Tetragonal Sn2Al from first principles

Sn2Al was modelled from In2Al (Fmmm; itself made from In by substitution) by replacing In by Sn.

Structure relaxed by PBE in the program VASP. Relaxed separately: the machine-learned potential PET-OMat-S.

Computing times, on virtual CPUs of a shared server
Method | k-points | One run
PBE (VASP) | 12×12×12 | 71 s on 1 CPU
PET-OMat-S | n/a | under 1 s on 1 CPU
One run is the wall time to compute the 3-atom cell from scratch, at fixed geometry with those k-points, plus any analysis of its bands, orbitals and charges, which differs between methods.

A machine-learned potential finds that this structure, once disturbed, distorts and gains at least 11 meV per atom. The density of states is a broadened average over interpolated bands, and can be 20% or more from the value at the Fermi level itself. In a related crystal, the mean Fermi velocity still moved on a denser k-mesh. The Fermi velocity is from interpolated bands, which at times puts it 10 to 20% too low.

The crystal is tetragonal (I4/mmm). Its primitive cell in extended XYZ format, in Å:
3
Lattice="2.4438 2.4438 0 -2.4438 2.4438 0 2.4438 0 6.1261" pbc="T T T"
Al 0 0 0
Sn 0 2.444 1.837
Sn 2.444 2.444 4.289

At 0 K, PET-OMat-S finds almost no stiffness against one strain. In PBE it is unstable against its elements.

Property | Method and value
Formation energy (eV/atom) | PBE gives 0.131, PET-OMat-S gives 0.120
Volume per atom (Å³) | PBE gives 24.39, PET-OMat-S gives 24.38
Density of states at E_F (states/eV per atom) | PBE gives 0.58
Mean Fermi velocity (10⁵ m/s) | PBE gives 10.5

It has no band gap in PBE.